Relaxed structures: CdSnO2

Hydrostatic pressure was applied to CdSnO2. The atoms and the lattice relaxed at each pressure.

CdSnO2 (P21/m), unstable to distortion according to a learned potential, relaxed in r2SCAN (VASP):
{"group": "P2_1/m", "cell": {"a": 5.109, "b": 3.521, "c": 7.779, "beta": 101.08}, "sites": [["Cd", "2e", 0.0496, 0.75, 0.8253], ["O", "2e", 0.1995, 0.75, 0.1166], ["O", "2e", 0.3569, 0.25, 0.396], ["Sn", "2e", 0.4681, 0.25, 0.688]]}

CdSnO2 (P21/m), unstable to distortion according to a learned potential, relaxed in PBE (VASP):
{"group": "P2_1/m", "cell": {"a": 5.171, "b": 3.585, "c": 7.885, "beta": 100.77}, "sites": [["Cd", "2e", 0.0502, 0.75, 0.8267], ["O", "2e", 0.1931, 0.75, 0.1189], ["O", "2e", 0.3558, 0.25, 0.3968], ["Sn", "2e", 0.4714, 0.25, 0.6879]]}

CdSnO2 (P21/m), at 2 GPa, relaxed in r2SCAN (VASP):
{"group": "P2_1/m", "cell": {"a": 5.055, "b": 3.461, "c": 7.724, "beta": 100.39}, "sites": [["Cd", "2e", 0.0533, 0.75, 0.8236], ["O", "2e", 0.2037, 0.75, 0.1138], ["O", "2e", 0.35, 0.25, 0.3973], ["Sn", "2e", 0.4679, 0.25, 0.6894]]}

CdSnO2 (P21/m), at 2 GPa, relaxed in PBE (VASP):
{"group": "P2_1/m", "cell": {"a": 5.101, "b": 3.518, "c": 7.818, "beta": 100.04}, "sites": [["Cd", "2e", 0.0543, 0.75, 0.8247], ["O", "2e", 0.1984, 0.75, 0.1156], ["O", "2e", 0.3486, 0.25, 0.3981], ["Sn", "2e", 0.4703, 0.25, 0.6894]]}

CdSnO2 (P21/m), at 4 GPa, relaxed in r2SCAN (VASP):
{"group": "P2_1/m", "cell": {"a": 5.013, "b": 3.411, "c": 7.675, "beta": 99.87}, "sites": [["Cd", "2e", 0.0557, 0.75, 0.8221], ["O", "2e", 0.2072, 0.75, 0.1115], ["O", "2e", 0.3444, 0.25, 0.3986], ["Sn", "2e", 0.4676, 0.25, 0.6905]]}

CdSnO2 (P21/m), at 4 GPa, relaxed in PBE (VASP):
{"group": "P2_1/m", "cell": {"a": 5.051, "b": 3.463, "c": 7.756, "beta": 99.46}, "sites": [["Cd", "2e", 0.0564, 0.75, 0.8228], ["O", "2e", 0.2029, 0.75, 0.1128], ["O", "2e", 0.3428, 0.25, 0.3992], ["Sn", "2e", 0.4695, 0.25, 0.6907]]}

CdSnO2 (P21/m), at 8 GPa, relaxed in r2SCAN (VASP):
{"group": "P2_1/m", "cell": {"a": 4.959, "b": 3.328, "c": 7.573, "beta": 98.92}, "sites": [["Cd", "2e", 0.057, 0.75, 0.8189], ["O", "2e", 0.2134, 0.75, 0.1076], ["O", "2e", 0.3357, 0.25, 0.4009], ["Sn", "2e", 0.467, 0.25, 0.6926]]}

CdSnO2 (P21/m), at 8 GPa, relaxed in PBE (VASP):
{"group": "P2_1/m", "cell": {"a": 4.991, "b": 3.372, "c": 7.633, "beta": 98.43}, "sites": [["Cd", "2e", 0.057, 0.75, 0.819], ["O", "2e", 0.2104, 0.75, 0.108], ["O", "2e", 0.3338, 0.25, 0.4014], ["Sn", "2e", 0.4685, 0.25, 0.6933]]}
